Hexagonal Y3RuAl3Si2 from first principles

This crystal was modelled from Y3CoAl3Si2 (P-62m) by replacing Co by Ru.

How was it computed?
The geometry is from r2SCAN (500 eV cutoff) under symmetry constraints. Values from PBEsol and the machine-learned potential SevenNet-0 follow a separate relaxation.

Computing times, on virtual CPUs of a shared AMD EPYC server
Method | k-points | One run
r2SCAN | 5×5×7 | 38 s on 1 CPU
PBEsol | 5×5×7 | 15 s on 1 CPU
SevenNet-0 | n/a | under 1 s on 1 CPU
PBEsol+DMFT (w2dynamics) | 10×6×6 | not given
One run is the wall time to compute the 9-atom cell from scratch, at fixed geometry with those k-points, plus any analysis of its bands, orbitals and charges, which differs between methods. DMFT's k-points and times are for primitive cells, which can have fewer atoms, and one run covers its bands and all the iterations of its loop.

The resistivity is only the part that phonons cause in a perfect, ordered crystal, by the Boltzmann equation with harmonic phonons and no thermal expansion. In tests, half of 74 compounds measured 1.1 to 2 times r2SCAN's value, or 1.2 to 2.1 times PBEsol's, in part from their defects. A quarter measured more, carbides often several times as much, and a few about a third less than was computed. The mean over directions is the inverse of the mean conductivity, and is near a polycrystal's value. The density of states is a broadened average over interpolated bands, and can be 20% or more from the value at the Fermi level itself.

Where are the atoms?
{"space_group": "P-62m (No. 189)", "abc_angstrom": [6.897, 6.897, 4.242], "angles": [90, 90, 120], "sites": [["Al", "3g", 0, 0.7711, 0.5], ["Si", "2d", 0.3333, 0.6667, 0.5], ["Ru", "1a", 0, 0, 0], ["Y", "3f", 0, 0.42, 0]]}

What is known of its stability?
At 0 K, r2SCAN finds no imaginary vibration in a supercell of 108 atoms.

What does the calculation predict?
Property | r2SCAN | PBEsol | SevenNet-0
Formation energy (eV/atom) | −0.827 | −0.788 | −0.748
Volume per atom (Å³) | 19.42 | 18.94 | 19.51
Resistivity from phonons at 300 K (mean over directions), in μΩ cm | n/a | 46.4 | n/a
Bulk modulus (GPa) | n/a | 102 | 91
Density of states at E_F (states/eV per atom) | 0.31 | 0.38 | n/a
Shear modulus (GPa) | n/a | 72 | 25

It has no band gap in r2SCAN. Dynamical mean-field theory (PBEsol+DMFT in w2dynamics; U = 4.7 eV and J = 0.62 eV on Ru d) describes the paramagnet at 600 K. Such results depend on U and J. The paramagnet is a Fermi liquid. It has a mass enhancement of 1.0 and no large unscreened d moment.